Relaxed structures: HfPtSe4

The amount of Sb in HfPtSe4 was varied, by putting it in place of one Se atom (next to 3 Pt) in cells of 24 and 6 atoms. In each cell the atoms and the lattice relaxed.

HfPtSe4 (P-3m1), relaxed in LDA (VASP):
{"group": "P-3m1", "cell": {"a": 3.686, "c": 11.036}, "sites": [["Hf", "1b", 0, 0, 0.5], ["Pt", "1a", 0, 0, 0], ["Se", "2d", "1/3", "2/3", 0.3577], ["Se", "2d", "1/3", "2/3", 0.883]]}

HfPtSe4 (P-3m1), relaxed in vdW-DF (SIESTA):
{"group": "P-3m1", "cell": {"a": 3.832, "c": 12.607}, "sites": [["Hf", "1b", 0, 0, 0.5], ["Pt", "1a", 0, 0, 0], ["Se", "2d", "1/3", "2/3", 0.374], ["Se", "2d", "1/3", "2/3", 0.8905]]}

Sb substituting for Se (next to 3 Pt) in HfPtSe4 (P-3m1), 6.25% Sb, relaxed in rev-vdW-DF2 (Quantum ESPRESSO):
{"group": "P3m1", "cell": {"a": 7.509, "c": 11.435}, "sites": [["Hf", "1b", "1/3", "2/3", 0.5008], ["Hf", "3d", 0.3338, 0.1669, 0.5], ["Pt", "1b", "1/3", "2/3", 0.9982], ["Pt", "3d", 0.3398, 0.1699, 0.9997], ["Sb", "1a", 0, 0, 0.8723], ["Se", "1a", 0, 0, 0.363], ["Se", "1c", "2/3", "1/3", 0.1321], ["Se", "1c", "2/3", "1/3", 0.6379], ["Se", "3d", 0.0003, 0.5002, 0.3633], ["Se", "3d", 0.1652, 0.3303, 0.1099], ["Se", "3d", 0.1659, 0.3319, 0.639], ["Se", "3d", 0.5014, 0.0028, 0.8866]]}

Sb substituting for Se (next to 3 Pt) in HfPtSe4 (P-3m1), 6.25% Sb, relaxed in LDA (VASP):
{"group": "P3m1", "cell": {"a": 7.406, "c": 11.015}, "sites": [["Hf", "1b", "1/3", "2/3", 0.5013], ["Hf", "3d", 0.3339, 0.1669, 0.4999], ["Pt", "1b", "1/3", "2/3", 0.9981], ["Pt", "3d", 0.3402, 0.1701, 0.9997], ["Sb", "1a", 0, 0, 0.8693], ["Se", "1a", 0, 0, 0.3587], ["Se", "1c", "2/3", "1/3", 0.1338], ["Se", "1c", "2/3", "1/3", 0.642], ["Se", "3d", 0.0006, 0.5003, 0.3593], ["Se", "3d", 0.1653, 0.3306, 0.1125], ["Se", "3d", 0.1654, 0.3308, 0.6437], ["Se", "3d", 0.5013, 0.0026, 0.8838]]}

Sb substituting for Se (next to 3 Pt) in HfPtSe4 (P-3m1), 6.25% Sb, relaxed in vdW-DF (SIESTA):
{"group": "P3m1", "cell": {"a": 7.702, "c": 12.556}, "sites": [["Hf", "1b", "1/3", "2/3", 0.5009], ["Hf", "3d", 0.3337, 0.1668, 0.5], ["Pt", "1b", "1/3", "2/3", 0.9983], ["Pt", "3d", 0.3392, 0.1696, 0.9996], ["Sb", "1a", 0, 0, 0.8791], ["Se", "1a", 0, 0, 0.3744], ["Se", "1c", "2/3", "1/3", 0.1283], ["Se", "1c", "2/3", "1/3", 0.6262], ["Se", "3d", 0.0007, 0.5003, 0.3749], ["Se", "3d", 0.1653, 0.3305, 0.1057], ["Se", "3d", 0.1663, 0.3327, 0.6267], ["Se", "3d", 0.5012, 0.0023, 0.8906]]}

Sb substituting for Se (next to 3 Pt) in HfPtSe4 (P-3m1), 25% Sb, relaxed in rev-vdW-DF2 (Quantum ESPRESSO):
6
Lattice="3.8007 0 0 -1.9003 3.2915 0 0 0 11.5369" pbc="T T T"
Pt 0 0 0.111
Se 1.9 1.097 1.388
Se 0 2.194 4.177
Hf 0 0 5.722
Se 1.9 1.097 7.295
Sb 0 2.194 10.149

Sb substituting for Se (next to 3 Pt) in HfPtSe4 (P-3m1), 25% Sb, relaxed in LDA (VASP):
6
Lattice="3.7423 0 0 -1.8711 3.2409 0 0 0 11.1596" pbc="T T T"
Pt 0 0 0.11
Se 1.871 1.08 1.368
Se 0 2.161 4.002
Hf 0 0 5.538
Se 1.871 1.08 7.106
Sb 0 2.161 9.776

Sb substituting for Se (next to 3 Pt) in HfPtSe4 (P-3m1), 25% Sb, relaxed in r2SCAN+rVV10 (VASP):
6
Lattice="3.8163 0 0 -1.9081 3.305 0 0 0 11.5783" pbc="T T T"
Pt 0 0 0.09
Se 1.908 1.102 1.348
Se 0 2.203 4.232
Hf 0 0 5.75
Se 1.908 1.102 7.298
Sb 0 2.203 10.229

Sb substituting for Se (next to 3 Pt) in HfPtSe4 (P-3m1), 25% Sb, relaxed in vdW-DF (SIESTA):
6
Lattice="3.9125 0 0 -1.9562 3.3883 0 0 0 12.4751" pbc="T T T"
Pt 0 0 0.065
Se 1.956 1.129 1.443
Se 0 2.259 4.662
Hf 0 0 6.205
Se 1.956 1.129 7.777
Sb 0 2.259 11.036
